Relaxed structures: Ti3TaNb

Films of Ti3TaNb with (110) faces were cut to different thicknesses. Each has the bulk's composition, and bare surfaces. Indices refer to the conventional cell of the ordered crystal (C2/m). The in-plane lattice was held at the bulk's, and all atoms relaxed.

Ti3TaNb (C2/m), relaxed in PBEsol:
{"group": "C2/m", "cell": {"a": 16.485, "b": 3.265, "c": 6.454, "beta": 102.53}, "sites": [["Nb", "4i", 0.1051, 0.5, 0.0435], ["Ta", "4i", 0.1968, 0, 0.3556], ["Ti", "4i", 0.0024, 0, 0.2237], ["Ti", "4i", 0.0923, 0.5, 0.5476], ["Ti", "4i", 0.2029, 0, 0.8403]]}

The (110) surface of Ti3TaNb (C2/m), 6.4 Å film, relaxed in r2SCAN:
20
Lattice="6.4668 -0.0984 0 -1.9563 8.3187 0 0 0 18.8229" pbc="T T F"
Nb 4.631 6.824 6.612
Ti 1.408 6.883 6.722
Ti 4.68 3.813 7.254
Ta 1.458 3.833 7.375
Ti 5.036 0.546 7.661
Ti 1.526 0.639 7.694
Ti -0.228 5.83 8.497
Ta 3.075 5.762 8.513
Ti 3.135 2.384 9.131
Nb -0.166 2.564 9.055
Ti 1.345 7.812 9.691
Nb 4.647 7.633 9.768
Ta 1.406 4.435 10.31
Ti 4.708 4.367 10.326
Ti 4.911 1.239 11.129
Ti 1.401 1.332 11.161
Ta 3.022 6.363 11.448
Ti -0.199 6.384 11.569
Ti 3.073 3.313 12.101
Nb -0.151 3.373 12.211

The (110) surface of Ti3TaNb (C2/m), 6.4 Å film, relaxed in PBEsol:
20
Lattice="6.4538 0.0175 0 -1.8049 8.205 0 0 0 18.8229" pbc="T T F"
Nb 4.718 6.857 6.686
Ti 1.514 6.833 6.75
Ti 4.77 3.847 7.275
Ta 1.547 3.819 7.379
Ti 4.975 0.634 7.74
Ti 1.531 0.633 7.773
Ta 3.159 5.743 8.525
Ti -0.133 5.768 8.502
Ti 3.189 2.436 9.122
Nb -0.073 2.552 9.059
Ti 1.466 7.743 9.701
Nb 4.727 7.627 9.764
Ta 1.495 4.436 10.298
Ti 4.788 4.412 10.321
Ti 4.928 1.341 11.05
Ti 1.484 1.34 11.083
Ta 3.107 6.36 11.444
Ti -0.115 6.332 11.548
Nb -0.064 3.322 12.136
Ti 3.14 3.346 12.073

The (110) surface of Ti3TaNb (C2/m), 9.6 Å film, relaxed in r2SCAN:
30
Lattice="6.4668 -0.0984 0 -1.9563 8.3187 0 0 0 22.0294" pbc="T T F"
Ti 1.425 6.837 6.693
Nb 4.755 6.788 6.696
Ti 4.751 3.889 7.177
Ta 1.435 3.888 7.382
Ti 5.081 0.569 7.517
Ti 1.56 0.704 7.611
Ta 3.094 5.74 8.499
Ti -0.178 5.826 8.621
Ti 3.216 2.463 8.933
Nb -0.214 2.62 9.014
Ti 1.45 7.86 9.485
Nb 4.564 7.713 9.646
Ta 1.491 4.37 10.366
Ti 4.659 4.341 10.466
Ti 1.625 1.236 10.949
Ti 4.802 1.3 11.081
Ti -0.189 6.514 11.563
Ta 2.98 6.485 11.663
Nb -0.094 3.142 12.383
Ti 3.021 2.996 12.544
Nb 0.174 0.015 13.016
Ti 3.211 0.074 13.096
Ti 4.648 5.03 13.409
Ta 1.377 5.115 13.53
Ti 4.867 1.833 14.418
Ti 1.346 1.968 14.512
Ta 3.035 6.967 14.648
Ti -0.28 6.966 14.853
Ti 3.046 4.019 15.336
Nb -0.285 4.067 15.334

The (110) surface of Ti3TaNb (C2/m), 9.6 Å film, relaxed in PBEsol:
30
Lattice="6.4538 0.0175 0 -1.8049 8.205 0 0 0 22.0294" pbc="T T F"
Ti 1.534 6.83 6.78
Nb 4.747 6.833 6.755
Ti 4.79 3.899 7.275
Ta 1.549 3.855 7.394
Ti 4.997 0.656 7.717
Ti 1.543 0.661 7.753
Ta 3.15 5.717 8.54
Ti -0.107 5.772 8.568
Ti 3.222 2.484 9.047
Nb -0.083 2.625 9.034
Ti 1.502 7.772 9.625
Nb 4.696 7.66 9.698
Ta 1.556 4.391 10.353
Ti 4.756 4.402 10.412
Ti 1.523 1.303 11.033
Ti 4.938 1.324 10.997
Ti -0.1 6.429 11.617
Ta 3.1 6.441 11.676
Nb -0.04 3.171 12.332
Ti 3.154 3.06 12.404
Ti 3.239 0.143 12.982
Nb -1.715 8.19 12.996
Ta 1.506 5.115 13.489
Ti 4.763 5.06 13.461
Ti 1.464 1.97 14.312
Ti 4.918 1.966 14.277
Ta 3.107 6.976 14.635
Ti -0.134 6.933 14.754
Ti 3.122 4.002 15.249
Nb -0.091 3.998 15.274

The (110) surface of Ti3TaNb (C2/m), 12.8 Å film, relaxed in r2SCAN:
40
Lattice="6.4668 -0.0984 0 -1.9563 8.3187 0 0 0 25.2358" pbc="T T F"
Nb 4.659 6.838 6.61
Ti 1.394 6.89 6.67
Ti 4.686 3.885 7.172
Ta 1.439 3.871 7.364
Ti 5.044 0.564 7.588
Ti 1.54 0.682 7.642
Ta 3.051 5.778 8.443
Ti -0.2 5.842 8.493
Ti 3.195 2.472 9.039
Nb -0.229 2.633 8.965
Ti 1.363 7.859 9.553
Nb 4.626 7.622 9.657
Ta 1.467 4.401 10.33
Ti 4.656 4.481 10.349
Ti 5.012 1.189 10.999
Ti 1.446 1.321 10.975
Ti -0.079 6.398 11.633
Ta 2.927 6.464 11.649
Ti 3.179 3.035 12.265
Nb -0.21 3.336 12.308
Nb -1.796 8.277 12.927
Ti 3.238 0.16 12.97
Ta 1.533 5.05 13.586
Ti 4.54 5.116 13.603
Ti 1.405 2.006 14.236
Ti 4.971 1.874 14.261
Ti -0.195 7.033 14.887
Ta 2.994 7.113 14.906
Nb -0.165 3.892 15.579
Ti 3.098 3.655 15.683
Ti 3.222 0.723 16.197
Nb 0.179 0.661 16.271
Ti 4.66 5.672 16.743
Ta 1.409 5.736 16.793
Ti 4.877 2.514 17.594
Ti 1.373 2.632 17.648
Ta 3.022 7.643 17.871
Ti -0.225 7.629 18.064
Ti 3.067 4.624 18.566
Nb -0.198 4.676 18.626

The (110) surface of Ti3TaNb (C2/m), 12.8 Å film, relaxed in PBEsol:
40
Lattice="6.4538 0.0175 0 -1.8049 8.205 0 0 0 25.2358" pbc="T T F"
Nb 4.757 6.883 6.746
Ti 1.513 6.859 6.77
Ti 4.782 3.918 7.283
Ta 1.544 3.858 7.42
Ti 4.982 0.669 7.729
Ti 1.56 0.693 7.78
Ta 3.151 5.758 8.512
Ti -0.098 5.785 8.561
Nb -0.101 2.622 9.033
Ti 3.233 2.53 9.124
Ti 1.506 7.788 9.647
Nb 4.712 7.641 9.709
Ta 1.548 4.421 10.373
Ti 4.763 4.486 10.394
Ti 1.477 1.302 11.009
Ti 5.017 1.31 11.01
Ti -0.022 6.376 11.657
Ta 3.064 6.428 11.682
Ti 3.19 3.095 12.274
Nb -0.079 3.277 12.315
Nb -1.717 8.189 12.921
Ti 3.273 0.185 12.961
Ta 1.594 5.056 13.554
Ti 4.679 5.108 13.578
Ti 1.446 1.969 14.226
Ti 4.985 1.977 14.227
Ti -0.105 6.998 14.842
Ta 3.11 7.063 14.863
Nb -0.054 3.843 15.527
Ti 3.152 3.696 15.589
Ti 3.23 0.749 16.112
Nb 0.11 0.64 16.203
Ta 1.507 5.726 16.723
Ti 4.756 5.699 16.675
Ti 1.481 2.61 17.507
Ti 4.903 2.586 17.456
Ta 3.113 7.626 17.815
Ti -0.124 7.566 17.953
Nb -0.099 4.601 18.49
Ti 3.145 4.625 18.465
